Relaxed structures: InAu2SnBi

In InAu2SnBi, every Au atom was replaced by Cu, Pd or Ag. Each began in the structure of InAu2SnBi, and the atoms and the lattice relaxed within its symmetry.

InAu2SnBi (C2/m), relaxed in PBEsol:
{"group": "C2/m", "cell": {"a": 13.754, "b": 4.435, "c": 10.328, "beta": 128.62}, "sites": [["Au", "4i", 0.0903, 0, 0.2903], ["Au", "4i", 0.2193, 0, 0.8734], ["Bi", "4i", 0.0365, 0.5, 0.6801], ["In", "4i", 0.1287, 0, 0.0516], ["Sn", "4i", 0.2438, 0.5, 0.3619]]}

InAu2SnBi (C2/m), relaxed in HISS:
{"group": "C2/m", "cell": {"a": 13.56, "b": 4.568, "c": 10.256, "beta": 128.19}, "sites": [["Au", "4i", 0.084, 0, 0.2911], ["Au", "4i", 0.2153, 0, 0.8664], ["Bi", "4i", 0.0376, 0.5, 0.6785], ["In", "4i", 0.1343, 0, 0.0612], ["Sn", "4i", 0.2332, 0.5, 0.3579]]}

InAu2SnBi (C2/m), relaxed in HSE06:
{"group": "C2/m", "cell": {"a": 13.633, "b": 4.57, "c": 10.335, "beta": 128.35}, "sites": [["Au", "4i", 0.0851, 0, 0.2895], ["Au", "4i", 0.2141, 0, 0.8646], ["Bi", "4i", 0.0361, 0.5, 0.6779], ["In", "4i", 0.1344, 0, 0.0595], ["Sn", "4i", 0.236, 0.5, 0.3598]]}

InCu2SnBi (C2/m), relaxed in PBEsol:
{"group": "C2/m", "cell": {"a": 13.418, "b": 4.227, "c": 9.739, "beta": 129.53}, "sites": [["Bi", "4i", 0.0415, 0.5, 0.7013], ["Cu", "4i", 0.0909, 0, 0.2936], ["Cu", "4i", 0.2297, 0, 0.9019], ["In", "4i", 0.1294, 0, 0.0584], ["Sn", "4i", 0.2463, 0.5, 0.3578]]}

InCu2SnBi (C2/m), relaxed in HSE06:
{"group": "C2/m", "cell": {"a": 13.317, "b": 4.392, "c": 9.846, "beta": 129.9}, "sites": [["Bi", "4i", 0.0409, 0.5, 0.6964], ["Cu", "4i", 0.0793, 0, 0.2894], ["Cu", "4i", 0.2188, 0, 0.8899], ["In", "4i", 0.1374, 0, 0.0729], ["Sn", "4i", 0.2384, 0.5, 0.3566]]}

InPd2SnBi (C2/m), relaxed in PBEsol:
{"group": "C2/m", "cell": {"a": 13.509, "b": 4.335, "c": 9.798, "beta": 129.67}, "sites": [["Bi", "4i", 0.0417, 0.5, 0.6921], ["In", "4i", 0.1338, 0, 0.0634], ["Pd", "4i", 0.0808, 0, 0.2899], ["Pd", "4i", 0.2113, 0, 0.8703], ["Sn", "4i", 0.234, 0.5, 0.3553]]}

InPd2SnBi (C2/m), relaxed in HSE06:
{"group": "C2/m", "cell": {"a": 13.533, "b": 4.411, "c": 9.727, "beta": 129.22}, "sites": [["Bi", "4i", 0.0429, 0.5, 0.6943], ["In", "4i", 0.1347, 0, 0.0633], ["Pd", "4i", 0.0791, 0, 0.2913], ["Pd", "4i", 0.2104, 0, 0.8645], ["Sn", "4i", 0.2282, 0.5, 0.3551]]}

InAg2SnBi (C2/m), relaxed in PBEsol:
{"group": "C2/m", "cell": {"a": 13.529, "b": 4.632, "c": 10.319, "beta": 130.77}, "sites": [["Ag", "4i", 0.0742, 0, 0.286], ["Ag", "4i", 0.2145, 0, 0.8827], ["Bi", "4i", 0.0357, 0.5, 0.6791], ["In", "4i", 0.1419, 0, 0.0822], ["Sn", "4i", 0.2343, 0.5, 0.3523]]}

InAg2SnBi (C2/m), relaxed in HISS:
{"group": "C2/m", "cell": {"a": 13.648, "b": 4.75, "c": 10.278, "beta": 130.57}, "sites": [["Ag", "4i", 0.0684, 0, 0.2885], ["Ag", "4i", 0.2162, 0, 0.8826], ["Bi", "4i", 0.0399, 0.5, 0.6813], ["In", "4i", 0.1436, 0, 0.0894], ["Sn", "4i", 0.2223, 0.5, 0.348]]}

InAg2SnBi (C2/m), relaxed in HSE06:
{"group": "C2/m", "cell": {"a": 13.673, "b": 4.746, "c": 10.351, "beta": 130.66}, "sites": [["Ag", "4i", 0.07, 0, 0.2873], ["Ag", "4i", 0.2152, 0, 0.8819], ["Bi", "4i", 0.0381, 0.5, 0.6801], ["In", "4i", 0.1439, 0, 0.0879], ["Sn", "4i", 0.2261, 0.5, 0.3498]]}

InCu2SnBi (C2/m), held on the lattice of InAu2SnBi, relaxed in r2SCAN:
{"group": "C2/m", "cell": {"a": 13.873, "b": 4.482, "c": 10.347, "beta": 128.09}, "sites": [["Bi", "4i", 0.0418, 0.5, 0.7249], ["Cu", "4i", 0.095, 0, 0.2969], ["Cu", "4i", 0.2457, 0.5, 0.0635], ["In", "4i", 0.129, 0, 0.0587], ["Sn", "4i", 0.2306, 0.5, 0.3534]]}

InCu2SnBi (C2/m), held on the lattice of InAu2SnBi, relaxed in PBEsol:
{"group": "C2/m", "cell": {"a": 13.757, "b": 4.435, "c": 10.328, "beta": 128.62}, "sites": [["Bi", "4i", 0.0456, 0.5, 0.7229], ["Cu", "4i", 0.093, 0, 0.2933], ["Cu", "4i", 0.2435, 0, 0.9233], ["In", "4i", 0.131, 0, 0.0612], ["Sn", "4i", 0.2376, 0.5, 0.3582]]}

InCu2SnBi (C2/m), held on the lattice of InAu2SnBi, relaxed in HSE06:
{"group": "C2/m", "cell": {"a": 13.625, "b": 4.569, "c": 10.34, "beta": 128.35}, "sites": [["Bi", "4i", 0.0491, 0.5, 0.7156], ["Cu", "4i", 0.0789, 0, 0.2907], ["Cu", "4i", 0.2323, 0, 0.911], ["In", "4i", 0.1367, 0, 0.0746], ["Sn", "4i", 0.2258, 0.5, 0.3555]]}
